Relaxed structures: MgHgCdTe3

In MgHgCdTe3, one Hg atom in 6 (site 2 of 2) was replaced by Li, Al or In. All runs used one cell of 36 atoms, in which the atoms and the lattice relaxed.

Li substituting for Hg (site 2 of 2) in MgHgCdTe3 (P3m1), 1 in 6, spin-polarized, relaxed in r2SCAN (VASP):
{"group": "P31m", "cell": {"a": 7.966, "c": 22.605}, "sites": [["Cd", "3c", 0, 0.3323, 0.8344], ["Cd", "3c", 0, 0.6684, 0.6649], ["Hg", "2b", "1/3", "2/3", 0.4921], ["Hg", "3c", 0, 0.3336, 0.17], ["Li", "1a", 0, 0, 0.5034], ["Mg", "1a", 0, 0, 0.9997], ["Mg", "2b", "1/3", "2/3", 0.9994], ["Mg", "3c", 0, 0.6656, 0.3346], ["Te", "1a", 0, 0, 0.1243], ["Te", "1a", 0, 0, 0.6236], ["Te", "2b", "1/3", "2/3", 0.1241], ["Te", "2b", "1/3", "2/3", 0.6219], ["Te", "3c", 0, 0.3329, 0.2946], ["Te", "3c", 0, 0.3331, 0.9608], ["Te", "3c", 0, 0.6655, 0.7916], ["Te", "3c", 0, 0.68, 0.4571]]}

Li substituting for Hg (site 2 of 2) in MgHgCdTe3 (P3m1), 1 in 6, spin-polarized, relaxed in PBEsol (VASP):
{"group": "P31m", "cell": {"a": 7.904, "c": 22.431}, "sites": [["Cd", "3c", 0, 0.3322, 0.8336], ["Cd", "3c", 0, 0.6677, 0.6649], ["Hg", "2b", "1/3", "2/3", 0.4928], ["Hg", "3c", 0, 0.3337, 0.1697], ["Li", "1a", 0, 0, 0.5048], ["Mg", "1a", 0, 0, 0.9995], ["Mg", "2b", "1/3", "2/3", 0.9991], ["Mg", "3c", 0, 0.6653, 0.3353], ["Te", "1a", 0, 0, 0.1247], ["Te", "1a", 0, 0, 0.6244], ["Te", "2b", "1/3", "2/3", 0.1244], ["Te", "2b", "1/3", "2/3", 0.6219], ["Te", "3c", 0, 0.3326, 0.2942], ["Te", "3c", 0, 0.333, 0.9595], ["Te", "3c", 0, 0.6654, 0.7911], ["Te", "3c", 0, 0.6811, 0.4585]]}

Al substituting for Hg (site 2 of 2) in MgHgCdTe3 (P3m1), 1 in 6, spin-polarized, relaxed in r2SCAN (VASP):
{"group": "P31m", "cell": {"a": 8.027, "c": 22.452}, "sites": [["Al", "1a", 0, 0, 0.4972], ["Cd", "3c", 0, 0.3356, 0.8348], ["Cd", "3c", 0, 0.6663, 0.6656], ["Hg", "2b", "1/3", "2/3", 0.4973], ["Hg", "3c", 0, 0.3342, 0.1668], ["Mg", "1a", 0, 0, 0.0004], ["Mg", "2b", "1/3", "2/3", 0.0001], ["Mg", "3c", 0, 0.6729, 0.3314], ["Te", "1a", 0, 0, 0.1257], ["Te", "1a", 0, 0, 0.6165], ["Te", "2b", "1/3", "2/3", 0.125], ["Te", "2b", "1/3", "2/3", 0.6255], ["Te", "3c", 0, 0.3335, 0.9612], ["Te", "3c", 0, 0.3381, 0.2954], ["Te", "3c", 0, 0.6696, 0.7917], ["Te", "3c", 0, 0.6904, 0.458]]}

Al substituting for Hg (site 2 of 2) in MgHgCdTe3 (P3m1), 1 in 6, spin-polarized, relaxed in PBEsol (VASP):
{"group": "P31m", "cell": {"a": 7.969, "c": 22.28}, "sites": [["Al", "1a", 0, 0, 0.4981], ["Cd", "3c", 0, 0.3356, 0.8339], ["Cd", "3c", 0, 0.6665, 0.6656], ["Hg", "2b", "1/3", "2/3", 0.4987], ["Hg", "3c", 0, 0.334, 0.1665], ["Mg", "1a", 0, 0, 0], ["Mg", "2b", "1/3", "2/3", 0.9998], ["Mg", "3c", 0, 0.6728, 0.3316], ["Te", "1a", 0, 0, 0.126], ["Te", "1a", 0, 0, 0.618], ["Te", "2b", "1/3", "2/3", 0.1254], ["Te", "2b", "1/3", "2/3", 0.6259], ["Te", "3c", 0, 0.3335, 0.9601], ["Te", "3c", 0, 0.338, 0.2947], ["Te", "3c", 0, 0.6694, 0.7914], ["Te", "3c", 0, 0.6867, 0.4588]]}

In substituting for Hg (site 2 of 2) in MgHgCdTe3 (P3m1), 1 in 6, relaxed in r2SCAN (VASP):
{"group": "P31m", "cell": {"a": 8.051, "c": 22.582}, "sites": [["Cd", "3c", 0, 0.3335, 0.836], ["Cd", "3c", 0, 0.6652, 0.6682], ["Hg", "2b", "1/3", "2/3", 0.4999], ["Hg", "3c", 0, 0.3332, 0.1653], ["In", "1a", 0, 0, 0.4964], ["Mg", "1a", 0, 0, 0.0001], ["Mg", "2b", "1/3", "2/3", 0.0002], ["Mg", "3c", 0, 0.6654, 0.3286], ["Te", "1a", 0, 0, 0.1243], ["Te", "1a", 0, 0, 0.6261], ["Te", "2b", "1/3", "2/3", 0.1245], ["Te", "2b", "1/3", "2/3", 0.6257], ["Te", "3c", 0, 0.3324, 0.2932], ["Te", "3c", 0, 0.3333, 0.9618], ["Te", "3c", 0, 0.6593, 0.4543], ["Te", "3c", 0, 0.6668, 0.7936]]}

In substituting for Hg (site 2 of 2) in MgHgCdTe3 (P3m1), 1 in 6, relaxed in PBEsol (VASP):
{"group": "P31m", "cell": {"a": 7.996, "c": 22.376}, "sites": [["Cd", "3c", 0, 0.3337, 0.835], ["Cd", "3c", 0, 0.6655, 0.6677], ["Hg", "2b", "1/3", "2/3", 0.5012], ["Hg", "3c", 0, 0.3333, 0.165], ["In", "1a", 0, 0, 0.497], ["Mg", "1a", 0, 0, 0.9998], ["Mg", "2b", "1/3", "2/3", 0.9998], ["Mg", "3c", 0, 0.6658, 0.3289], ["Te", "1a", 0, 0, 0.125], ["Te", "1a", 0, 0, 0.6262], ["Te", "2b", "1/3", "2/3", 0.1251], ["Te", "2b", "1/3", "2/3", 0.6265], ["Te", "3c", 0, 0.3326, 0.2929], ["Te", "3c", 0, 0.3334, 0.9607], ["Te", "3c", 0, 0.6594, 0.4555], ["Te", "3c", 0, 0.6671, 0.7931]]}
